Relaxed structures: VNi3

In VNi3, every Ni atom was replaced by Cu or Au. Each began in the structure of VNi3, and the atoms and the lattice relaxed within its symmetry.

VNi3 (I4/mmm), relaxed in BLYP (VASP):
{"group": "I4/mmm", "cell": {"a": 3.579, "c": 7.32}, "sites": [["Ni", "2b", 0, 0, 0.5], ["Ni", "4d", 0, 0.5, 0.25], ["V", "2a", 0, 0, 0]]}

VNi3 (I4/mmm), relaxed in optPBE-vdW (VASP):
{"group": "I4/mmm", "cell": {"a": 3.536, "c": 7.231}, "sites": [["Ni", "2b", 0, 0, 0.5], ["Ni", "4d", 0, 0.5, 0.25], ["V", "2a", 0, 0, 0]]}

VNi3 (I4/mmm), relaxed in r2SCAN+rVV10 (our DFT code):
{"group": "I4/mmm", "cell": {"a": 3.478, "c": 7.113}, "sites": [["Ni", "2b", 0, 0, 0.5], ["Ni", "4d", 0, 0.5, 0.25], ["V", "2a", 0, 0, 0]]}

VNi3 (I4/mmm), relaxed in HSE06 (our DFT code):
{"group": "I4/mmm", "cell": {"a": 3.478, "c": 7.116}, "sites": [["Ni", "2b", 0, 0, 0.5], ["Ni", "4d", 0, 0.5, 0.25], ["V", "2a", 0, 0, 0]]}

VCu3 (Fm-3m), relaxed in BLYP (VASP):
{"group": "Fm-3m", "cell": {"a": 5.93}, "sites": [["Cu", "4b", 0, 0, 0.5], ["Cu", "8c", 0.25, 0.25, 0.25], ["V", "4a", 0, 0, 0]]}

VCu3 (Fm-3m), relaxed in optPBE-vdW (VASP):
{"group": "Fm-3m", "cell": {"a": 5.846}, "sites": [["Cu", "4b", 0, 0, 0.5], ["Cu", "8c", 0.25, 0.25, 0.25], ["V", "4a", 0, 0, 0]]}

VAu3 (I4/mmm), spin-polarized, not the ground state, relaxed in BLYP (VASP):
{"group": "I4/mmm", "cell": {"a": 4.301, "c": 8.046}, "sites": [["Au", "2b", 0, 0, 0.5], ["Au", "4d", 0, 0.5, 0.25], ["V", "2a", 0, 0, 0]]}

VAu3 (I4/mmm), spin-polarized, not the ground state, relaxed in optPBE-vdW (VASP):
{"group": "I4/mmm", "cell": {"a": 4.185, "c": 7.968}, "sites": [["Au", "2b", 0, 0, 0.5], ["Au", "4d", 0, 0.5, 0.25], ["V", "2a", 0, 0, 0]]}

VAu3 (I4/mmm), spin-polarized, not the ground state, relaxed in r2SCAN+rVV10 (our DFT code):
{"group": "I4/mmm", "cell": {"a": 4.105, "c": 7.905}, "sites": [["Au", "2b", 0, 0, 0.5], ["Au", "4d", 0, 0.5, 0.25], ["V", "2a", 0, 0, 0]]}

VAu3 (I4/mmm), spin-polarized, not the ground state, relaxed in HSE06 (our DFT code):
{"group": "I4/mmm", "cell": {"a": 4.079, "c": 8.261}, "sites": [["Au", "2b", 0, 0, 0.5], ["Au", "4d", 0, 0.5, 0.25], ["V", "2a", 0, 0, 0]]}

VCu3 (I4/mmm), held on the lattice of VNi3, spin-polarized, relaxed in r2SCAN (our DFT code):
{"group": "I4/mmm", "cell": {"a": 3.489, "c": 7.135}, "sites": [["Cu", "2b", 0, 0, 0.5], ["Cu", "4d", 0, 0.5, 0.25], ["V", "2a", 0, 0, 0]]}

VCu3 (I4/mmm), held on the lattice of VNi3, spin-polarized, relaxed in PBEsol (our DFT code):
{"group": "I4/mmm", "cell": {"a": 3.48, "c": 7.112}, "sites": [["Cu", "2b", 0, 0, 0.5], ["Cu", "4d", 0, 0.5, 0.25], ["V", "2a", 0, 0, 0]]}

VCu3 (I4/mmm), held on the lattice of VNi3, spin-polarized, relaxed in BLYP (VASP):
{"group": "I4/mmm", "cell": {"a": 3.579, "c": 7.32}, "sites": [["Cu", "2b", 0, 0, 0.5], ["Cu", "4d", 0, 0.5, 0.25], ["V", "2a", 0, 0, 0]]}

VCu3 (I4/mmm), held on the lattice of VNi3, spin-polarized, relaxed in optPBE-vdW (VASP):
{"group": "I4/mmm", "cell": {"a": 3.536, "c": 7.231}, "sites": [["Cu", "2b", 0, 0, 0.5], ["Cu", "4d", 0, 0.5, 0.25], ["V", "2a", 0, 0, 0]]}

VCu3 (I4/mmm), held on the lattice of VNi3, spin-polarized, relaxed in r2SCAN+rVV10 (our DFT code):
{"group": "I4/mmm", "cell": {"a": 3.478, "c": 7.112}, "sites": [["Cu", "2b", 0, 0, 0.5], ["Cu", "4d", 0, 0.5, 0.25], ["V", "2a", 0, 0, 0]]}

VCu3 (I4/mmm), held on the lattice of VNi3, spin-polarized, relaxed in HSE06 (our DFT code):
{"group": "I4/mmm", "cell": {"a": 3.478, "c": 7.115}, "sites": [["Cu", "2b", 0, 0, 0.5], ["Cu", "4d", 0, 0.5, 0.25], ["V", "2a", 0, 0, 0]]}
